Relaxed structures: Sr2ScO3Cl

One point defect at a time was put into Sr2ScO3Cl: Cl vacancy; Cu interstitial. The perfect cell has 28 atoms. Its lattice was held, and the atoms relaxed.

Sr2ScO3Cl (P4/nmm), relaxed in r2SCAN (VASP):
{"group": "P4/nmm", "origin": 2, "cell": {"a": 4.09, "c": 14.13}, "sites": [["Cl", "2c", 0.25, 0.25, 0.425], ["O", "2c", 0.25, 0.25, 0.0742], ["O", "4f", 0.25, 0.75, 0.2371], ["Sc", "2c", 0.25, 0.25, 0.2143], ["Sr", "2c", 0.25, 0.25, 0.6521], ["Sr", "2c", 0.25, 0.25, 0.904]]}

A neutral Cl vacancy in Sr2ScO3Cl (P4/nmm), 28-atom cell, spin-polarized, relaxed in r2SCAN (VASP):
27
Lattice="-4.0902 4.0902 0 -4.0902 -4.0902 0 4.0902 0 14.13" pbc="T T T"
O -4.09 -2.045 1.052
O -4.09 2.045 1.052
Sr -2.045 0 1.345
Sr -6.135 0 1.35
Sc -4.09 -2.045 3.031
Sc -4.09 2.045 3.031
O -2.045 -2.046 3.364
O -4.091 0 3.364
O 0.001 0 3.364
O -2.045 2.046 3.364
Sr -6.135 0 4.923
Sr -2.045 0 4.925
Cl -4.09 -2.045 6.042
Cl -4.09 2.045 6.042
Cl -2.045 0 8.122
Sr 0 -2.045 9.203
Sr 0 2.045 9.203
O -2.045 -2.043 10.771
O -4.088 0 10.771
O -0.002 0 10.771
O -2.045 2.043 10.771
Sc -2.045 0 11.093
Sc 2.045 0 11.077
Sr 0 -2.045 12.763
Sr 0 2.045 12.763
O -2.045 0 13.078
O 2.045 0 13.075

A neutral Cl vacancy in Sr2ScO3Cl (P4/nmm), 28-atom cell, spin-polarized, relaxed in PBEsol (VASP):
27
Lattice="-4.0628 4.0628 0 -4.0628 -4.0628 0 4.0628 0 13.9846" pbc="T T T"
O -4.063 -2.031 1.041
O -4.063 2.031 1.041
Sr -6.094 0 1.343
Sr -2.031 0 1.339
Sc -4.063 -2.031 3.012
Sc -4.063 2.031 3.012
O -2.031 -2.032 3.345
O -4.064 0 3.345
O 0.001 0 3.345
O -2.031 2.032 3.345
Sr -6.094 0 4.892
Sr -2.031 0 4.889
Cl -4.063 -2.031 5.989
Cl -4.063 2.031 5.989
Cl -2.031 0 8.026
Sr 0 -2.031 9.092
Sr 0 2.031 9.092
O -2.031 -2.03 10.64
O -4.062 0 10.64
O -0.001 0 10.64
O -2.031 2.03 10.64
Sc -2.031 0 10.965
Sc 2.031 0 10.953
Sr 0 -2.031 12.627
Sr 0 2.031 12.627
O -2.031 0 12.942
O 2.031 0 12.94

A neutral Cu interstitial in Sr2ScO3Cl (P4/nmm), 28-atom cell, spin-polarized, relaxed in r2SCAN (VASP):
{"group": "I-42m", "cell": {"a": 5.784, "c": 28.26}, "sites": [["Cl", "8i", 0.2272, 0.2272, 0.542], ["Cu", "2a", 0, 0, 0], ["O", "4e", 0, 0, 0.1294], ["O", "4e", 0, 0, 0.3597], ["O", "8h", 0, 0.5, 0.1341], ["O", "8i", 0.2159, 0.2159, 0.2142], ["Sc", "8i", 0.2487, 0.2487, 0.1452], ["Sr", "8i", 0.2384, 0.2384, 0.797], ["Sr", "8i", 0.2499, 0.2499, 0.4198]]}

A neutral Cu interstitial in Sr2ScO3Cl (P4/nmm), 28-atom cell, spin-polarized, relaxed in PBEsol (VASP):
{"group": "I-42m", "cell": {"a": 5.746, "c": 27.969}, "sites": [["Cl", "8i", 0.2283, 0.2283, 0.5408], ["Cu", "2a", 0, 0, 0], ["O", "4e", 0, 0, 0.1286], ["O", "4e", 0, 0, 0.3599], ["O", "8h", 0, 0.5, 0.1334], ["O", "8i", 0.2133, 0.2133, 0.2141], ["Sc", "8i", 0.2485, 0.2485, 0.1448], ["Sr", "8i", 0.2373, 0.2373, 0.7972], ["Sr", "8i", 0.2492, 0.2492, 0.4205]]}
